Relaxed structures: KScCo2O6

In KScCo2O6, every Sc atom was replaced by Y or Gd. Each began in the structure of KScCo2O6, and the atoms and the lattice relaxed within its symmetry.

KGdCo2O6 (P4/mmm), held on the lattice of KScCo2O6, spin-polarized, relaxed in PBEsol (VASP):
{"group": "P4/mmm", "cell": {"a": 5.388, "c": 3.468}, "sites": [["Co", "2f", 0, 0.5, 0], ["Gd", "1b", 0, 0, 0.5], ["K", "1d", 0.5, 0.5, 0.5], ["O", "2e", 0, 0.5, 0.5], ["O", "4j", 0.2254, 0.2254, 0]]}
